Hf5Zr2C7 (C2/m)

The starting structure is that of HfC (Fm-3m), with 2/7 of the Hf replaced by Zr in one ordered arrangement.

Method
VASP relaxed the cell in PBEsol, with PBE PAW potentials (C, Zr_sv, Hf_pv), a 520 eV cutoff, Gaussian smearing of 0.1 eV. A copy was also relaxed with the machine-learned potential PET-OMAD-S.

Computing times, on virtual CPUs of a shared server
Method | k-points | One run
PBEsol (VASP) | 11×11×4 | 3.6 min on 8 CPUs
MS2 (VASP) | 11×11×4 | 6.1 min on 16 CPUs
PET-OMAD-S | n/a | under 1 s on 1 CPU
One run is the wall time to compute the 14-atom cell from scratch, at fixed geometry with those k-points, plus any analysis of its bands, orbitals and charges, which differs between methods.

The density of states is a broadened average over interpolated bands, and can be 20% or more from the value at the Fermi level itself. The formation energy's elemental references include diamond-cubic C. The k-mesh alone can make changes of about 3% in the density of states, so its trend here is hardly resolved.

Structure
{"space_group": "C2/m (No. 12)", "abc_angstrom": [10.845, 3.269, 9.809], "angles": [90, 95.76, 90], "sites": [["C", "4i", 0.3589, 0, 0.428], ["C", "4i", 0.0696, 0, 0.2844], ["C", "4i", 0.7858, 0, 0.1413], ["C", "2b", 0, 0.5, 0], ["Zr", "4i", 0.2859, 0, 0.6434], ["Hf", "4i", 0.1426, 0, 0.0713], ["Hf", "4i", 0.4282, 0, 0.2132], ["Hf", "2c", 0, 0, 0.5]]}

Stability
At 0 K, PET-OMAD-S finds no imaginary vibration in a supercell of 56 atoms.

Properties
Formation energy (eV/atom): PBEsol gives −1.003, PET-OMAD-S gives −0.987
Volume per atom (Å³): PBEsol gives 12.36, PET-OMAD-S gives 12.38
Bulk modulus (GPa): PET-OMAD-S gives 224
Density of states within 0.4 eV of E_F (states/eV per atom): PBEsol gives 0.15

It has no band gap in PBEsol, and the states at the Fermi level are mainly C p and Hf d.